Relaxed structures: CoAgAs4

In CoAgAs4, every As atom was replaced by P, Sb or Bi. Each began in the structure of CoAgAs4, and the atoms and the lattice relaxed within its symmetry.

CoAgAs4 (P21/c), relaxed in vdW-DF-cx (SIESTA):
{"group": "P2_1/c", "cell": {"a": 6.03, "b": 5.979, "c": 5.969, "beta": 90.4}, "sites": [["Ag", "2a", 0, 0, 0], ["As", "4e", 0.1433, 0.6085, 0.8984], ["As", "4e", 0.4068, 0.1325, 0.866], ["Co", "2d", 0.5, 0, 0.5]]}

CoAgP4 (P21/c), relaxed in vdW-DF-cx (SIESTA):
{"group": "P2_1/c", "cell": {"a": 5.685, "b": 5.635, "c": 5.635, "beta": 90.02}, "sites": [["Ag", "2a", 0, 0, 0], ["Co", "2d", 0.5, 0, 0.5], ["P", "4e", 0.1364, 0.599, 0.9034], ["P", "4e", 0.4136, 0.1256, 0.8736]]}

CoAgSb4 (P21/c), relaxed in vdW-DF-cx (SIESTA):
{"group": "P2_1/c", "cell": {"a": 6.569, "b": 6.527, "c": 6.396, "beta": 91.65}, "sites": [["Ag", "2a", 0, 0, 0], ["Co", "2d", 0.5, 0, 0.5], ["Sb", "4e", 0.1536, 0.6243, 0.9019], ["Sb", "4e", 0.3925, 0.141, 0.8581]]}

CoAgBi4 (P21/c), relaxed in vdW-DF-cx (SIESTA):
{"group": "P2_1/c", "cell": {"a": 6.845, "b": 6.837, "c": 6.582, "beta": 93.07}, "sites": [["Ag", "2a", 0, 0, 0], ["Bi", "4e", 0.1587, 0.6319, 0.9074], ["Bi", "4e", 0.3878, 0.1457, 0.8513], ["Co", "2d", 0.5, 0, 0.5]]}

CoAgP4 (P21/c), held on the lattice of CoAgAs4, relaxed in PBE (VASP):
{"group": "P2_1/c", "cell": {"a": 6.041, "b": 5.995, "c": 5.988, "beta": 90.27}, "sites": [["Ag", "2a", 0, 0, 0], ["Co", "2d", 0.5, 0, 0.5], ["P", "4e", 0.1261, 0.5959, 0.9119], ["P", "4e", 0.4481, 0.1243, 0.8753]]}

CoAgP4 (P21/c), held on the lattice of CoAgAs4, relaxed in vdW-DF-cx (SIESTA):
{"group": "P2_1/c", "cell": {"a": 6.03, "b": 5.98, "c": 5.968, "beta": 90.4}, "sites": [["Ag", "2a", 0, 0, 0], ["Co", "2d", 0.5, 0, 0.5], ["P", "4e", 0.131, 0.5964, 0.9104], ["P", "4e", 0.4329, 0.1244, 0.8748]]}
